Relaxed structures from a DFT study of Ge on Zr's site in ZrO2 (P42/nmc)

They can include metastable forms and reference structures, such as a clean host or a free molecule. Learned potentials proposed many of the starting structures, and made any amorphous part.

A periodic cell (GeO40Zr19), relaxed in r2SCAN:
60
Lattice="3.6008 7.2017 -5.2272 3.6008 7.2017 5.2272 7.2017 -3.6008 -5.2272" pbc="T T T"
O 9.946 2.816 -8.101
O 8.086 4.455 -7.594
Zr 6.334 4.496 -6.57
Zr 9.953 4.492 -6.493
O 9.881 2.631 -5.488
O 6.33 2.769 -5.488
O 6.297 6.266 -5.543
O 9.874 6.356 -5.49
O 13.459 9.92 -5.478
O 8.008 0.896 -4.981
O 4.346 4.452 -4.984
O 8.201 4.502 -4.982
O 11.82 8.056 -4.971
O 8.038 8.122 -4.901
Zr 8.115 -0.895 -3.936
Zr 4.51 2.687 -3.911
Zr 8.104 2.699 -3.92
Zr 4.506 6.243 -3.938
Zr 8.092 6.29 -3.933
Zr 11.646 6.295 -3.906
Zr 11.704 9.897 -3.924
Zr 8.101 9.957 -3.94
O 6.299 6.014 -2.994
O 6.307 10.185 -2.993
O 6.351 -1.057 -2.86
O 2.68 2.632 -2.942
O 9.909 2.601 -2.864
O 6.299 2.796 -2.864
O 9.858 6.46 -2.86
O 9.862 9.784 -2.872
O 8.035 0.926 -2.357
O 4.445 4.469 -2.354
O 8.174 4.475 -2.356
O 11.725 8.149 -2.365
O 8.162 11.732 -2.354
O 4.539 0.89 -2.301
O 4.752 8.1 -2.242
O 7.856 8.1 -2.24
Zr 6.312 4.546 -1.352
Zr 6.296 11.657 -1.351
Zr 2.703 0.898 -1.311
Zr 6.31 0.929 -1.272
Zr 2.672 4.505 -1.343
Zr 9.899 4.469 -1.274
Ge 6.304 8.099 -1.306
Zr 9.856 8.107 -1.265
O 6.302 6.544 -0.378
O 6.304 9.655 -0.379
O 2.712 2.733 -0.316
O 6.352 2.68 -0.252
O 9.935 6.242 -0.263
O 4.66 4.545 0.243
O 0.966 0.876 0.324
O 7.988 4.542 0.258
O 4.221 8.103 0.373
O 8.385 8.098 0.374
Zr 4.495 6.312 1.317
Zr 8.16 6.304 1.32
O 6.326 6.367 2.283
O 4.468 8.11 2.925

A periodic cell (GeO40Zr19, charge +2), relaxed in r2SCAN:
60
Lattice="3.6008 7.2017 -5.2272 3.6008 7.2017 5.2272 7.2017 -3.6008 -5.2272" pbc="T T T"
O 9.892 2.739 -8.119
O 8.104 4.484 -7.643
Zr 6.354 4.48 -6.607
Zr 9.923 4.513 -6.582
O 10.086 2.736 -5.489
O 6.198 6.203 -5.521
O 13.518 10.01 -5.497
O 6.332 2.811 -5.424
O 9.929 6.323 -5.427
O 8.107 0.96 -5.002
O 8.211 4.498 -5.049
O 11.927 8.054 -5.003
O 8.017 8.079 -4.888
Zr 4.435 6.231 -3.998
Zr 8.133 6.239 -3.973
Zr 8.145 -0.859 -3.943
Zr 8.102 2.724 -3.921
Zr 8.04 9.885 -3.879
Zr 11.68 9.909 -3.943
Zr 4.57 2.688 -3.813
Zr 11.653 6.439 -3.762
O 9.938 2.648 -2.887
O 2.717 2.734 -2.877
O 6.323 6.276 -2.933
O 6.355 -0.967 -2.83
O 6.329 2.811 -2.817
O 9.819 6.478 -2.804
O 9.86 9.818 -2.838
O 6.282 10.149 -2.85
O 8.033 0.997 -2.392
O 8.161 4.513 -2.402
O 4.524 4.561 -2.382
O 4.619 8.015 -2.363
O 11.707 8.128 -2.355
O 8.178 11.804 -2.409
O 4.538 0.933 -2.27
O 7.869 8.212 -2.186
Ge 6.241 7.702 -1.608
Zr 6.292 11.863 -1.44
Zr 2.662 0.894 -1.285
Zr 6.32 0.865 -1.275
Zr 6.347 4.434 -1.297
Zr 2.727 4.529 -1.335
Zr 9.912 4.585 -1.291
Zr 9.83 8.176 -1.226
O 6.279 6.385 -0.365
O 2.715 2.74 -0.254
O 6.399 2.624 -0.222
O 9.947 6.318 -0.219
O 5.732 8.956 -0.208
O 4.635 4.452 0.236
O 8.03 4.55 0.235
O 7.739 11.522 0.203
O 0.976 0.914 0.281
O 4.524 8.208 0.251
O 8.341 8.149 0.38
Zr 4.571 6.208 1.286
Zr 8.17 6.343 1.311
O 6.35 6.411 2.299
O 4.464 8.195 2.868

A periodic cell (GeO40Zr19, charge +4), relaxed in r2SCAN:
60
Lattice="3.6008 7.2017 -5.2272 3.6008 7.2017 5.2272 7.2017 -3.6008 -5.2272" pbc="T T T"
O 9.885 2.79 -8.117
O 8.023 4.536 -7.663
Zr 9.84 4.477 -6.659
Zr 6.256 4.471 -6.54
O 6.083 6.281 -5.609
O 10.202 2.814 -5.492
O 13.463 10.026 -5.525
O 6.166 2.7 -5.358
O 10.027 6.173 -5.339
O 8.099 4.458 -5.091
O 8.168 0.984 -5.043
O 8.104 8.008 -4.974
O 11.963 7.982 -5.025
Zr 4.386 6.335 -4.08
Zr 8.196 6.207 -3.965
Zr 11.699 9.864 -3.975
Zr 8.177 -0.789 -3.868
Zr 8.105 2.726 -3.891
Zr 8.046 9.83 -3.898
Zr 4.598 2.894 -3.713
Zr 11.645 6.447 -3.685
O 6.299 6.223 -3.095
O 9.922 2.605 -2.923
O 6.336 -0.998 -2.785
O 2.726 2.771 -2.804
O 6.373 2.813 -2.773
O 9.86 9.824 -2.825
O 6.312 10.124 -2.815
O 9.852 6.476 -2.737
O 4.596 0.924 -2.37
O 8.022 0.947 -2.412
O 8.185 4.542 -2.406
O 4.537 4.561 -2.371
O 11.735 8.178 -2.369
O 8.174 11.8 -2.449
O 4.659 8.054 -2.306
O 7.916 8.089 -2.279
Ge 6.285 7.508 -1.783
Zr 6.301 11.881 -1.463
Zr 2.69 0.904 -1.377
Zr 6.385 4.347 -1.265
Zr 2.783 4.51 -1.258
Zr 9.933 8.226 -1.336
Zr 6.321 0.76 -1.244
Zr 9.881 4.707 -1.194
O 6.271 6.292 -0.449
O 6.415 2.556 -0.199
O 2.723 2.687 -0.205
O 6.303 8.803 -0.238
O 9.651 6.55 -0.141
O 4.599 4.406 0.218
O 8.032 4.52 0.243
O 7.804 11.616 0.176
O 0.761 1.035 0.294
O 7.54 8.365 0.427
O 5.101 8.337 0.463
Zr 4.56 6.189 1.271
Zr 8.111 6.266 1.37
O 6.313 6.45 2.283
O 4.41 8.212 2.882

A periodic cell (GeO40Zr19, charge -2), relaxed in r2SCAN:
60
Lattice="3.6008 7.2017 -5.2272 3.6008 7.2017 5.2272 7.2017 -3.6008 -5.2272" pbc="T T T"
O 9.885 2.593 -8.127
O 8.156 4.537 -7.568
Zr 6.348 4.509 -6.51
Zr 9.946 4.517 -6.518
O 6.366 2.689 -5.533
O 9.843 2.708 -5.533
O 6.343 6.325 -5.489
O 9.856 6.328 -5.536
O 13.541 9.851 -5.503
O 8.098 8.129 -5.005
O 8.125 0.884 -4.93
O 4.615 4.496 -4.932
O 8.079 4.513 -4.93
O 11.599 8.117 -4.944
Zr 8.11 -0.945 -3.927
Zr 4.462 2.692 -3.918
Zr 8.103 2.698 -3.921
Zr 4.495 6.302 -3.914
Zr 8.095 6.34 -3.926
Zr 11.708 6.303 -3.93
Zr 8.108 9.892 -3.913
Zr 11.703 9.9 -3.924
O 6.307 -0.781 -2.916
O 6.289 2.677 -2.914
O 9.919 2.723 -2.914
O 6.297 6.173 -2.91
O 9.9 6.184 -2.912
O 6.308 10.028 -2.909
O 9.923 10.008 -2.9
O 2.673 2.693 -2.843
O 4.4 8.103 -2.47
O 8.209 8.104 -2.473
O 4.478 0.94 -2.358
O 8.116 0.968 -2.309
O 4.474 4.449 -2.31
O 8.095 4.435 -2.31
O 11.655 8.065 -2.341
O 8.134 11.756 -2.31
Zr 2.704 0.899 -1.31
Zr 6.295 0.94 -1.335
Zr 2.662 4.489 -1.283
Zr 6.284 4.538 -1.327
Zr 9.915 4.458 -1.334
Ge 6.304 8.102 -1.302
Zr 9.866 8.081 -1.292
Zr 6.325 11.661 -1.325
O 2.664 2.673 -0.262
O 6.272 2.748 -0.275
O 9.958 6.271 -0.308
O 6.307 6.196 -0.149
O 6.303 10.001 -0.148
O 0.907 0.867 0.224
O 4.388 4.501 0.296
O 8.21 4.482 0.283
O 4.382 8.103 0.29
O 8.224 8.095 0.288
Zr 4.543 6.303 1.309
Zr 8.098 6.294 1.296
O 6.334 6.307 2.385
O 4.528 8.065 2.872

A periodic cell (GeO40Zr19, charge -1, atomic moments summing to 0.9 μB), relaxed in r2SCAN:
60
Lattice="3.6008 7.2017 -5.2272 3.6008 7.2017 5.2272 7.2017 -3.6008 -5.2272" pbc="T T T"
O 9.913 2.726 -8.115
O 8.111 4.491 -7.577
Zr 6.341 4.499 -6.544
Zr 9.954 4.506 -6.517
O 6.344 2.729 -5.512
O 9.866 2.668 -5.512
O 6.311 6.292 -5.523
O 9.877 6.342 -5.512
O 13.496 9.893 -5.496
O 8.066 0.888 -4.953
O 4.46 4.48 -4.962
O 8.141 4.508 -4.953
O 11.73 8.091 -4.957
O 8.072 8.118 -4.94
Zr 8.11 -0.912 -3.924
Zr 4.494 2.693 -3.92
Zr 8.103 2.697 -3.922
Zr 4.505 6.275 -3.92
Zr 8.098 6.306 -3.924
Zr 11.68 6.296 -3.925
Zr 8.1 9.924 -3.92
Zr 11.704 9.899 -3.922
O 6.302 6.096 -2.95
O 6.324 -0.943 -2.884
O 2.684 2.666 -2.904
O 6.293 2.738 -2.891
O 9.915 2.661 -2.891
O 9.885 6.345 -2.883
O 9.895 9.874 -2.887
O 6.304 10.104 -2.95
O 4.512 0.906 -2.322
O 8.074 0.942 -2.332
O 4.46 4.471 -2.333
O 8.136 4.462 -2.334
O 4.581 8.097 -2.335
O 8.026 8.105 -2.332
O 11.698 8.112 -2.349
O 8.148 11.731 -2.333
Zr 2.704 0.899 -1.31
Zr 6.304 0.935 -1.3
Zr 2.666 4.499 -1.317
Zr 6.297 4.548 -1.33
Zr 9.905 4.463 -1.3
Ge 6.305 8.101 -1.308
Zr 9.856 8.094 -1.289
Zr 6.31 11.653 -1.329
O 2.699 2.707 -0.295
O 6.315 2.706 -0.268
O 9.933 6.257 -0.285
O 6.308 6.376 -0.285
O 6.301 9.823 -0.284
O 0.934 0.879 0.285
O 4.545 4.518 0.266
O 8.077 4.508 0.27
O 4.301 8.101 0.331
O 8.305 8.098 0.332
Zr 4.512 6.305 1.307
Zr 8.129 6.302 1.303
O 6.322 6.333 2.323
O 4.495 8.097 2.904

A periodic cell (GeO40Zr19, charge +3, atomic moments summing to 0.9 μB), relaxed in r2SCAN:
60
Lattice="3.6008 7.2017 -5.2272 3.6008 7.2017 5.2272 7.2017 -3.6008 -5.2272" pbc="T T T"
O 9.872 2.761 -8.12
O 8.034 4.483 -7.673
Zr 9.835 4.486 -6.651
Zr 6.297 4.443 -6.573
O 6.211 6.209 -5.554
O 10.26 2.831 -5.507
O 13.48 10.002 -5.499
O 6.308 2.775 -5.389
O 10.042 6.194 -5.35
O 8.184 4.449 -5.089
O 8.242 0.983 -4.96
O 11.903 8.044 -4.976
O 8.12 8.021 -4.917
Zr 4.393 6.219 -4.037
Zr 8.119 6.187 -4.003
Zr 8.147 -0.857 -3.929
Zr 8.061 2.708 -3.873
Zr 8.034 9.845 -3.905
Zr 11.653 9.927 -3.95
Zr 4.55 2.707 -3.791
Zr 11.563 6.546 -3.619
O 6.295 6.247 -3.008
O 9.905 2.624 -2.888
O 2.695 2.752 -2.862
O 6.292 10.17 -2.866
O 6.326 -0.972 -2.796
O 6.306 2.787 -2.787
O 9.828 9.809 -2.822
O 9.741 6.497 -2.727
O 8.004 0.962 -2.363
O 8.138 4.506 -2.414
O 4.51 4.563 -2.398
O 8.174 11.83 -2.435
O 4.535 0.925 -2.27
O 4.618 8.065 -2.325
O 7.858 8.19 -2.251
O 11.688 8.17 -2.284
Ge 6.252 7.6 -1.725
Zr 6.277 11.85 -1.449
Zr 2.635 0.879 -1.333
Zr 6.319 4.402 -1.296
Zr 2.751 4.523 -1.278
Zr 9.878 4.602 -1.255
Zr 6.303 0.805 -1.223
Zr 9.75 8.179 -1.226
O 6.238 6.371 -0.414
O 6.028 9.014 -0.358
O 2.737 2.687 -0.256
O 6.399 2.614 -0.21
O 9.959 6.359 -0.176
O 4.601 4.426 0.223
O 8.029 4.568 0.221
O 7.778 11.538 0.171
O 0.935 0.905 0.264
O 8.257 8.16 0.363
O 5.044 8.494 0.378
Zr 4.54 6.185 1.294
Zr 8.149 6.36 1.317
O 6.326 6.472 2.261
O 4.398 8.2 2.816

A periodic cell (GeO40Zr19, charge +2), relaxed in r2SCAN:
60
Lattice="3.6008 7.2017 -5.2272 3.6008 7.2017 5.2272 7.2017 -3.6008 -5.2272" pbc="T T T"
O 9.904 2.821 -8.136
O 8.021 4.419 -7.661
Zr 9.832 4.44 -6.637
Zr 6.301 4.469 -6.544
O 6.335 2.736 -5.488
O 10.169 2.716 -5.496
O 6.292 6.221 -5.496
O 10.155 6.178 -5.457
O 13.437 9.94 -5.487
O 8.214 4.454 -5.062
O 11.829 8.129 -5.052
O 8.142 0.91 -5.027
O 4.318 4.433 -5.043
O 8.122 7.985 -4.958
Zr 4.484 6.239 -3.951
Zr 11.657 9.956 -3.976
Zr 8.1 -0.905 -3.947
Zr 4.479 2.695 -3.918
Zr 8.081 2.667 -3.906
Zr 8.076 6.172 -3.906
Zr 8.053 9.796 -3.917
Zr 11.682 6.55 -3.835
O 6.297 6.023 -2.965
O 6.28 10.142 -2.964
O 6.296 -1.07 -2.862
O 9.896 2.486 -2.863
O 2.699 2.635 -2.855
O 6.278 2.825 -2.897
O 9.846 9.703 -2.901
O 9.825 6.493 -2.824
O 7.989 0.881 -2.419
O 8.169 4.446 -2.421
O 4.423 4.505 -2.41
O 11.75 8.136 -2.392
O 8.171 11.65 -2.418
O 4.576 0.856 -2.327
O 4.689 8.08 -2.207
O 7.799 8.114 -2.246
Zr 6.261 4.489 -1.396
Zr 6.256 11.654 -1.383
Zr 2.815 0.841 -1.272
Zr 2.711 4.469 -1.299
Ge 6.253 8.087 -1.289
Zr 9.818 8.113 -1.29
Zr 6.348 0.803 -1.242
Zr 9.778 4.506 -1.195
O 6.402 2.624 -0.302
O 2.749 2.656 -0.273
O 6.141 6.547 -0.32
O 6.136 9.613 -0.31
O 9.936 6.287 -0.227
O 4.643 4.357 0.162
O 7.973 4.597 0.185
O 0.939 0.868 0.269
O 8.296 8.113 0.319
Zr 4.508 5.993 1.333
Zr 8.109 6.363 1.319
O 4.321 8.077 1.502
O 6.307 6.349 2.353
O 4.442 8.103 2.98

A periodic cell (GeO96Zr47), relaxed in r2SCAN:
144
Lattice="0 -7.2017 10.4544 7.2017 -10.8025 0 7.2017 10.8025 0" pbc="T T T"
O 4.509 -6.309 0.282
O 8.103 -6.287 0.253
O 4.5 -2.712 0.253
O 8.093 -2.692 0.297
O 11.714 -2.689 0.298
O 0.916 0.906 0.312
O 4.488 0.899 0.311
O 8.104 0.899 0.273
O 11.702 0.901 0.272
O 4.505 4.511 0.254
O 8.094 4.491 0.282
O 8.098 8.095 0.254
Zr 8.123 -8.072 1.293
Zr 4.502 -4.501 1.304
Zr 8.1 -4.501 1.304
Zr 11.703 -4.501 1.303
Zr 0.924 -0.919 1.295
Zr 4.481 -0.924 1.296
Zr 8.082 -0.882 1.328
Zr 11.722 -0.879 1.327
Zr 4.481 2.726 1.291
Zr 8.084 2.682 1.323
Zr 11.721 2.685 1.322
Zr 8.103 6.299 1.303
O 9.903 -7.842 2.25
O 2.702 -4.49 2.343
O 6.302 -4.501 2.337
O 9.901 -4.511 2.344
O 2.702 -1.158 2.251
O 9.903 -0.892 2.331
O 9.903 2.697 2.329
O 6.301 6.302 2.336
O 6.35 -8.208 2.353
O 6.254 -0.79 2.359
O 13.552 -0.79 2.36
O 6.254 2.593 2.355
O 4.515 -6.332 2.88
O 8.06 -6.274 2.891
O 0.857 -2.728 2.886
O 4.543 -2.73 2.887
O 8.088 -2.668 2.888
O 11.715 -2.667 2.888
O 8.107 0.902 2.898
O 11.699 0.901 2.897
O 4.543 4.53 2.891
O 8.089 4.472 2.879
O 8.348 -9.9 2.984
O 4.259 0.898 2.983
Zr 9.903 -6.35 3.891
Zr 2.702 -6.3 3.935
Zr 6.289 -6.288 3.918
Zr 2.698 -2.654 3.886
Zr 6.312 -2.718 3.92
Zr 9.902 -2.705 3.938
Zr 13.491 -2.714 3.918
Ge 2.703 0.9 3.922
Zr 9.905 0.901 3.898
Zr 6.316 4.515 3.917
Zr 6.343 -9.9 3.954
Zr 6.265 0.899 3.957
O 9.907 -8.347 4.866
O 2.699 -4.492 4.92
O 9.902 -4.511 4.929
O 2.699 -0.655 4.864
O 6.26 -11.755 4.954
O 6.26 -8.048 4.954
O 6.299 -4.503 4.975
O 13.503 -4.502 4.973
O 6.338 -0.955 4.956
O 9.898 -0.886 4.958
O 9.898 2.686 4.95
O 6.338 2.755 4.954
O 4.548 -9.904 5.492
O 4.457 -6.283 5.507
O 8.197 -6.348 5.492
O 11.607 -6.346 5.493
O 0.992 -2.654 5.483
O 4.404 -2.657 5.484
O 8.14 -2.723 5.508
O 11.661 -2.72 5.508
O 8.046 0.899 5.495
O 8.14 4.523 5.507
O 7.832 -9.902 5.59
O 4.772 0.9 5.591
Zr 8.071 -11.683 6.548
Zr 4.5 -8.099 6.521
Zr 0.911 -4.471 6.525
Zr 4.484 -4.475 6.526
Zr 8.116 -4.526 6.533
Zr 11.685 -4.524 6.531
Zr 4.529 -0.879 6.55
Zr 8.105 -0.906 6.524
Zr 11.701 -0.906 6.526
Zr 8.102 2.704 6.518
Zr 8.075 -8.124 6.553
Zr 11.732 -8.125 6.55
O 9.9 -11.71 7.529
O 2.698 -8.1 7.55
O 9.905 -8.106 7.534
O 6.286 -11.712 7.585
O 6.288 -8.096 7.587
O 2.697 -4.485 7.551
O 6.301 -4.502 7.556
O 9.902 -4.529 7.57
O 13.5 -4.502 7.557
O 6.315 -0.919 7.585
O 9.901 -0.895 7.567
O 6.316 2.708 7.587
O 8.09 -13.503 8.103
O 4.497 -9.902 8.101
O 8.104 -9.906 8.148
O 0.902 -6.287 8.124
O 4.497 -6.291 8.125
O 8.091 -6.307 8.118
O 11.712 -6.304 8.115
O 4.506 -2.707 8.101
O 8.113 -2.722 8.117
O 11.691 -2.714 8.118
O 4.502 0.893 8.146
O 8.1 0.899 8.099
Zr 6.29 -13.505 9.146
Zr 2.698 -9.914 9.124
Zr 2.699 -6.304 9.143
Zr 9.902 -6.297 9.146
Zr 2.697 -2.689 9.121
Zr 6.307 -2.701 9.145
Zr 6.288 -9.901 9.16
Zr 9.905 -9.892 9.164
Zr 6.294 -6.299 9.156
Zr 13.507 -6.298 9.153
Zr 9.901 -2.706 9.159
Zr 6.316 0.903 9.165
O 2.696 -8.106 10.149
O 2.703 -4.494 10.145
O 6.304 -15.301 10.185
O 6.298 -11.704 10.187
O 9.905 -11.697 10.171
O 6.297 -8.101 10.195
O 9.904 -8.096 10.175
O 13.51 -8.099 10.195
O 6.3 -4.502 10.185
O 9.903 -4.506 10.184
O 6.305 -0.901 10.187
O 9.898 -0.904 10.183

A periodic cell (GeO96Zr47, charge +2), relaxed in r2SCAN:
144
Lattice="0 -7.2017 10.4544 7.2017 -10.8025 0 7.2017 10.8025 0" pbc="T T T"
O 4.498 -6.306 0.246
O 8.093 -6.28 0.225
O 4.509 -2.707 0.231
O 8.084 -2.687 0.178
O 8.086 0.897 0.236
O 11.708 0.908 0.235
O 4.495 4.518 0.224
O 8.092 4.497 0.248
O 8.101 8.102 0.224
O 11.678 -2.694 0.265
O 0.904 0.906 0.349
O 4.493 0.914 0.3
Zr 8.12 -8.047 1.298
Zr 4.507 -4.512 1.308
Zr 8.095 -4.496 1.267
Zr 11.707 -4.511 1.31
Zr 0.917 -0.927 1.314
Zr 4.456 -0.908 1.291
Zr 8.054 -0.885 1.283
Zr 11.698 -0.878 1.304
Zr 4.458 2.741 1.278
Zr 8.053 2.682 1.288
Zr 11.695 2.7 1.286
Zr 8.092 6.301 1.284
O 6.314 -8.192 2.343
O 9.906 -7.843 2.268
O 2.688 -4.482 2.331
O 6.31 -4.521 2.331
O 9.889 -4.501 2.336
O 2.7 -1.148 2.27
O 9.874 -0.882 2.314
O 6.236 -0.79 2.346
O 6.229 2.604 2.345
O 9.88 2.695 2.308
O 6.306 6.337 2.333
O 13.521 -0.796 2.353
O 8.081 -2.659 2.811
O 11.666 0.899 2.848
O 8.08 4.474 2.848
O 4.542 4.566 2.85
O 4.52 -6.335 2.856
O 8.069 -6.28 2.856
O 0.864 -2.711 2.858
O 4.543 -2.746 2.85
O 11.725 -2.639 2.862
O 8.069 0.909 2.865
O 4.222 0.895 2.993
O 8.304 -9.9 3.069
Zr 6.249 -9.894 3.854
Zr 2.696 -6.339 3.883
Zr 6.307 -6.292 3.912
Zr 9.913 -6.293 3.861
Zr 2.712 -2.704 3.857
Zr 6.308 -2.693 3.877
Zr 9.898 -2.654 3.873
Zr 13.509 -2.696 3.916
Zr 6.22 0.906 3.94
Zr 9.842 0.906 3.863
Zr 6.303 4.505 3.893
Ge 2.681 0.905 3.96
O 9.766 -8.34 4.909
O 6.619 -8.15 4.946
O 2.856 -4.577 4.895
O 6.266 -4.454 4.943
O 10.057 -4.413 4.899
O 6.319 -0.936 4.945
O 9.95 -0.861 4.947
O 2.565 -0.65 4.914
O 9.954 2.672 4.944
O 6.619 -11.64 4.951
O 13.465 -4.536 4.951
O 6.316 2.747 4.953
O 8.236 -6.152 5.42
O 1.031 -2.84 5.42
O 8.16 -2.672 5.434
O 4.678 -9.894 5.457
O 4.658 -6.373 5.494
O 11.56 -6.365 5.466
O 4.356 -2.625 5.464
O 11.858 -2.614 5.489
O 8.068 0.907 5.453
O 8.159 4.483 5.465
O 4.693 0.907 5.558
Zr 4.509 -8.117 6.549
Zr 11.733 -8.113 6.543
Zr 4.497 -4.49 6.477
Zr 11.698 -4.493 6.476
Zr 8.112 -4.392 6.538
Zr 4.526 -0.879 6.539
Zr 8.106 -0.878 6.506
Zr 11.711 -0.869 6.546
Zr 8.103 2.685 6.515
Zr 8.111 -11.986 6.571
Zr 8.11 -7.804 6.574
Zr 0.904 -4.591 6.555
O 8.113 -9.895 6.675
O 2.707 -8.091 7.545
O 2.706 -4.49 7.535
O 6.321 -4.493 7.541
O 9.906 -4.504 7.54
O 13.515 -4.479 7.55
O 9.911 -0.876 7.548
O 9.929 -11.751 7.585
O 6.303 -11.725 7.604
O 6.303 -8.06 7.603
O 9.929 -8.04 7.581
O 6.319 -0.899 7.567
O 6.32 2.708 7.578
O 8.103 -13.511 8.076
O 4.479 -9.891 8.082
O 8.114 -9.895 8.146
O 0.903 -6.289 8.117
O 4.491 -6.268 8.112
O 8.101 -6.282 8.082
O 11.741 -6.259 8.085
O 4.533 -2.732 8.077
O 8.116 -2.687 8.069
O 11.683 -2.714 8.087
O 4.523 0.907 8.119
O 8.107 0.906 8.067
Zr 6.269 -13.505 9.134
Zr 2.674 -9.909 9.139
Zr 2.706 -6.292 9.143
Zr 6.279 -6.297 9.148
Zr 9.949 -6.296 9.123
Zr 2.745 -2.685 9.121
Zr 6.318 -2.699 9.128
Zr 9.905 -2.708 9.145
Zr 6.339 0.908 9.146
Zr 6.192 -9.902 9.198
Zr 10.025 -9.89 9.216
Zr 13.505 -6.294 9.167
O 6.304 -15.294 10.18
O 6.27 -11.702 10.195
O 9.913 -11.695 10.189
O 2.705 -8.095 10.155
O 6.271 -8.098 10.197
O 9.925 -8.086 10.188
O 13.495 -8.107 10.192
O 2.692 -4.495 10.151
O 6.303 -4.49 10.172
O 9.904 -4.502 10.164
O 6.295 -0.894 10.178
O 9.901 -0.901 10.169

A periodic cell (GeO96Zr47, charge +4), relaxed in r2SCAN:
144
Lattice="0 -7.2017 10.4544 7.2017 -10.8025 0 7.2017 10.8025 0" pbc="T T T"
O 8.099 -6.291 0.196
O 4.507 -2.715 0.243
O 11.715 -2.699 0.201
O 0.889 0.882 0.245
O 11.733 0.899 0.248
O 4.576 4.518 0.213
O 4.532 -6.315 0.267
O 8.157 -2.714 0.281
O 4.566 0.871 0.295
O 8.111 0.909 0.258
O 8.114 4.486 0.267
O 8.108 8.089 0.256
O 2.726 2.722 1.143
Zr 7.856 -8.097 1.24
Zr 11.697 -4.49 1.243
Zr 4.545 -4.517 1.337
Zr 8.138 -4.515 1.286
Zr 0.957 -0.92 1.293
Zr 4.488 -0.94 1.315
Zr 8.106 -0.882 1.329
Zr 11.766 -0.874 1.326
Zr 4.796 2.719 1.265
Zr 8.195 2.7 1.285
Zr 11.672 2.683 1.291
Zr 8.086 6.268 1.368
O 2.705 -1.165 2.311
O 9.932 -0.959 2.337
O 6.236 -8.217 2.416
O 6.39 -4.623 2.357
O 2.729 -4.453 2.383
O 9.928 -4.539 2.391
O 6.268 -0.769 2.369
O 13.618 -0.751 2.383
O 6.444 2.632 2.436
O 9.929 2.685 2.383
O 6.211 6.131 2.374
O 8.197 -6.546 2.849
O 11.758 -2.664 2.832
O 8.423 -9.746 2.945
O 4.517 -6.297 2.88
O 0.829 -2.812 2.858
O 4.595 -2.767 2.854
O 8.072 -2.658 2.882
O 8.173 0.828 2.876
O 11.709 0.825 2.885
O 4.402 4.208 2.866
O 8.12 4.526 2.885
O 4.296 1.019 3.011
Zr 2.718 -6.325 3.927
Zr 6.33 -6.302 3.912
Zr 2.703 -2.73 3.859
Zr 13.501 -2.693 3.93
Zr 9.922 -2.61 3.883
Zr 6.383 0.894 3.881
Zr 9.965 0.905 3.913
Zr 6.28 4.494 3.929
Zr 6.372 -9.9 3.976
Zr 9.896 -6.171 3.978
Zr 6.316 -2.693 3.961
Ge 2.735 0.938 3.957
O 10.041 -8.279 4.86
O 2.884 -0.607 4.905
O 6.317 -11.742 4.989
O 6.321 -8.056 4.988
O 2.578 -4.595 4.989
O 6.366 -4.526 4.969
O 9.775 -4.377 4.964
O 13.575 -4.445 4.981
O 9.883 -0.858 5
O 5.995 -0.836 4.975
O 5.989 2.626 4.987
O 9.88 2.674 4.997
O 11.629 -6.115 5.421
O 4.364 -2.833 5.424
O 4.577 -9.892 5.469
O 7.948 -9.892 5.537
O 4.499 -6.311 5.475
O 8.236 -6.322 5.492
O 11.67 -2.662 5.459
O 1.099 -2.616 5.464
O 7.963 -2.598 5.516
O 7.948 0.902 5.471
O 7.92 4.421 5.489
Zr 8.062 -11.67 6.537
Zr 4.508 -8.103 6.529
Zr 8.063 -8.105 6.539
Zr 0.901 -4.49 6.496
Zr 8.083 -4.463 6.54
Zr 11.694 -0.872 6.537
Zr 11.699 -7.795 6.571
Zr 4.468 -4.584 6.578
Zr 11.702 -4.371 6.588
Zr 4.496 -1.165 6.565
Zr 8.098 -0.866 6.585
Zr 8.076 2.687 6.561
O 4.503 0.92 6.702
O 6.281 -11.694 7.598
O 9.873 -11.748 7.592
O 2.689 -8.063 7.58
O 6.292 -8.084 7.604
O 9.877 -8.047 7.582
O 2.69 -4.486 7.644
O 6.266 -4.469 7.588
O 9.903 -4.496 7.588
O 13.491 -4.485 7.592
O 6.303 -0.932 7.635
O 9.891 -0.88 7.609
O 6.29 2.757 7.635
O 8.062 -13.503 8.056
O 4.485 -9.888 8.082
O 8.08 -9.897 8.12
O 0.903 -6.285 8.087
O 4.496 -6.313 8.104
O 8.068 -6.25 8.102
O 11.696 -6.275 8.083
O 4.49 -2.684 8.071
O 8.118 -2.723 8.114
O 11.687 -2.675 8.095
O 8.127 0.924 8.102
O 4.494 0.902 8.171
Zr 6.287 -13.473 9.141
Zr 2.685 -6.424 9.091
Zr 9.854 -6.298 9.129
Zr 13.52 -6.333 9.147
Zr 6.313 -2.678 9.149
Zr 2.637 -2.587 9.062
Zr 2.726 -9.964 9.182
Zr 6.261 -9.906 9.152
Zr 9.782 -9.848 9.216
Zr 6.295 -6.341 9.17
Zr 9.891 -2.703 9.169
Zr 6.416 0.895 9.226
O 2.737 -4.502 10.127
O 6.31 -15.296 10.215
O 6.309 -11.687 10.207
O 9.907 -11.688 10.206
O 2.715 -8.126 10.193
O 6.354 -8.136 10.211
O 9.888 -8.075 10.204
O 13.516 -8.116 10.229
O 6.33 -4.503 10.221
O 9.921 -4.504 10.218
O 6.357 -0.891 10.236
O 9.907 -0.924 10.233
